Relaxed structures: VSn4Se10

In VSn4Se10, every Se atom was replaced by S or Te. Each began in the structure of VSn4Se10, and the atoms and the lattice relaxed within its symmetry.

VSn4Se10 (P-3m1), spin-polarized, unstable to distortion according to a learned potential, relaxed in r2SCAN+D3(BJ):
{"group": "P-3m1", "cell": {"a": 3.776, "c": 30.532}, "sites": [["Se", "2d", "1/3", "2/3", 0.1551], ["Se", "2d", "1/3", "2/3", 0.361], ["Se", "2d", "1/3", "2/3", 0.5444], ["Se", "2d", "1/3", "2/3", 0.7432], ["Se", "2d", "1/3", "2/3", 0.949], ["Sn", "2c", 0, 0, 0.103], ["Sn", "2c", 0, 0, 0.3089], ["V", "1b", 0, 0, 0.5]]}

VSn4S10 (P-3m1), spin-polarized, unstable to distortion according to a learned potential, relaxed in rVV10:
{"group": "P-3m1", "cell": {"a": 3.678, "c": 28.849}, "sites": [["S", "2d", "1/3", "2/3", 0.1551], ["S", "2d", "1/3", "2/3", 0.3606], ["S", "2d", "1/3", "2/3", 0.5437], ["S", "2d", "1/3", "2/3", 0.7442], ["S", "2d", "1/3", "2/3", 0.9496], ["Sn", "2c", 0, 0, 0.1028], ["Sn", "2c", 0, 0, 0.3082], ["V", "1b", 0, 0, 0.5]]}

VSn4S10 (P-3m1), spin-polarized, unstable to distortion according to a learned potential, relaxed in r2SCAN+D3(BJ):
{"group": "P-3m1", "cell": {"a": 3.609, "c": 29.181}, "sites": [["S", "2d", "1/3", "2/3", 0.1537], ["S", "2d", "1/3", "2/3", 0.3596], ["S", "2d", "1/3", "2/3", 0.5429], ["S", "2d", "1/3", "2/3", 0.7418], ["S", "2d", "1/3", "2/3", 0.9477], ["Sn", "2c", 0, 0, 0.103], ["Sn", "2c", 0, 0, 0.3089], ["V", "1b", 0, 0, 0.5]]}

VSn4Te10 (P-3m1), spin-polarized, unstable to distortion according to a learned potential, relaxed in r2SCAN+D3(BJ) (doubtful: it relaxed to a cell whose proportions differ from the given one's by over 8%):
{"group": "P-3m1", "cell": {"a": 4.076, "c": 32.462}, "sites": [["Sn", "2c", 0, 0, 0.1039], ["Sn", "2c", 0, 0, 0.3118], ["Te", "2d", "1/3", "2/3", 0.1583], ["Te", "2d", "1/3", "2/3", 0.3662], ["Te", "2d", "1/3", "2/3", 0.5445], ["Te", "2d", "1/3", "2/3", 0.7424], ["Te", "2d", "1/3", "2/3", 0.9505], ["V", "1b", 0, 0, 0.5]]}

VSn4S10 (P-3m1), held on the lattice of VSn4Se10, spin-polarized, relaxed in rVV10:
{"group": "P-3m1", "cell": {"a": 3.872, "c": 29.87}, "sites": [["S", "2d", "1/3", "2/3", 0.1526], ["S", "2d", "1/3", "2/3", 0.3606], ["S", "2d", "1/3", "2/3", 0.5381], ["S", "2d", "1/3", "2/3", 0.7371], ["S", "2d", "1/3", "2/3", 0.945], ["Sn", "2c", 0, 0, 0.1038], ["Sn", "2c", 0, 0, 0.3117], ["V", "1b", 0, 0, 0.5]]}

VSn4S10 (P-3m1), held on the lattice of VSn4Se10, spin-polarized, relaxed in r2SCAN+D3(BJ):
{"group": "P-3m1", "cell": {"a": 3.776, "c": 30.516}, "sites": [["S", "2d", "1/3", "2/3", 0.1505], ["S", "2d", "1/3", "2/3", 0.3615], ["S", "2d", "1/3", "2/3", 0.5377], ["S", "2d", "1/3", "2/3", 0.7321], ["S", "2d", "1/3", "2/3", 0.9431], ["Sn", "2c", 0, 0, 0.1037], ["Sn", "2c", 0, 0, 0.3147], ["V", "1b", 0, 0, 0.5]]}
